Relaxed structures: MgAl

In MgAl, every Mg atom was replaced by Ga, Cd or Pb. Each began in the structure of MgAl, and the atoms and the lattice relaxed within its symmetry.

GaAl (R-3m), relaxed in PBE (VASP):
{"group": "R-3m", "cell": {"a": 2.938, "c": 13.982}, "sites": [["Al", "3a", 0, 0, 0], ["Ga", "3b", 0, 0, 0.5]]}

CdAl (R-3m), relaxed in PBE (VASP):
{"group": "R-3m", "cell": {"a": 2.995, "c": 15.381}, "sites": [["Al", "3a", 0, 0, 0], ["Cd", "3b", 0, 0, 0.5]]}

CdAl (R-3m), held on the lattice of MgAl, relaxed in PBE (VASP):
{"group": "R-3m", "cell": {"a": 3.031, "c": 14.691}, "sites": [["Al", "3a", 0, 0, 0], ["Cd", "3b", 0, 0, 0.5]]}
